Computed properties of TaZrC (P3m1)

This crystal was built from TaNbC (P3m1; itself made from Nb2C by substitution) by replacing Nb by Zr.

Method
PBE: plane-wave DFT (VASP), gave the structure
PET-OMat-S: machine-learned potential, relaxed for itself

Computing times, on virtual CPUs of a shared server
Method | k-points | One run
PBE (VASP) | 12×12×1 | 4.8 min on 2 CPUs
r2SCAN+rVV10 (VASP) | 12×12×1 | 16 min on 4 CPUs
PET-OMat-S | n/a | under 1 s on 1 CPU
One run is the wall time to compute the 15-atom cell from scratch, at fixed geometry with those k-points, plus any analysis of its bands, orbitals and charges, which differs between methods.

The density of states is a broadened average over interpolated bands, and can be 20% or more from the value at the Fermi level itself. The formation energy's elemental references include diamond-cubic C.

Structure
Trigonal, P3m1 (No. 156), with a = 3.207 Å, c = 25.943 Å
C 1a (0, 0, 0.9981), 1a (0, 0, 0.1980), 1a (0, 0, 0.3981), 1a (0, 0, 0.5992), 1a (0, 0, 0.7993)
Zr 1b (1/3, 2/3, 0.0512), 1b (1/3, 2/3, 0.2511), 1b (1/3, 2/3, 0.4512), 1c (2/3, 1/3, 0.7479), 1b (1/3, 2/3, 0.8507)
Ta 1c (2/3, 1/3, 0.1522), 1c (2/3, 1/3, 0.3524), 1c (2/3, 1/3, 0.5520), 1b (1/3, 2/3, 0.6465), 1c (2/3, 1/3, 0.9522)

Properties
Property | Method and value
Formation energy (eV/atom) | PBE gives −0.573, PET-OMat-S gives −0.589
Volume per atom (Å³) | PBE gives 15.40, PET-OMat-S gives 15.46
Bulk modulus (GPa) | PET-OMat-S gives 167
Density of states within 0.4 eV of E_F (states/eV per atom) | PBE gives 0.77

It has no band gap in PBE, and the states at the Fermi level are mainly Ta d and Zr d.

Stability
At 0 K, PET-OMat-S finds no imaginary vibration in a supercell of 60 atoms.